Relaxed structures: CoCu2

Films of CoCu2 with (0001) faces were cut to different thicknesses. Each has the bulk's composition, and bare surfaces. Indices refer to the conventional cell of the ordered crystal (P-3m1). On the cubic axes of the simpler crystal in which Co and Cu aren't told apart, (0001) is of the type {111}. The in-plane lattice was held at the bulk's, and all atoms relaxed.

The (0001) surface of CoCu2 (P-3m1), 6.3 Å film, spin-polarized, relaxed in PBE (VASP):
3
Lattice="2.5201 0 0 -1.26 2.1824 0 0 0 17.2032" pbc="T T F"
Cu 0 1.455 6.515
Co 0 0 8.602
Cu 1.26 0.727 10.689

The (0001) surface of CoCu2 (P-3m1), 12.7 Å film, spin-polarized, relaxed in PBE (VASP):
6
Lattice="2.5201 0 0 -1.26 2.1824 0 0 0 23.5416" pbc="T T F"
Cu 0 1.455 6.523
Co 0 0 8.607
Cu 1.26 0.727 10.707
Cu 0 1.455 12.835
Co 0 0 14.935
Cu 1.26 0.727 17.019

The (0001) surface of CoCu2 (P-3m1), 19.0 Å film, spin-polarized, relaxed in PBE (VASP):
9
Lattice="2.5201 0 0 -1.26 2.1824 0 0 0 29.8799" pbc="T T F"
Cu 0 1.455 6.52
Co 0 0 8.606
Cu 1.26 0.727 10.708
Cu 0 1.455 12.839
Co 0 0 14.94
Cu 1.26 0.727 17.041
Cu 0 1.455 19.172
Co 0 0 21.274
Cu 1.26 0.727 23.36
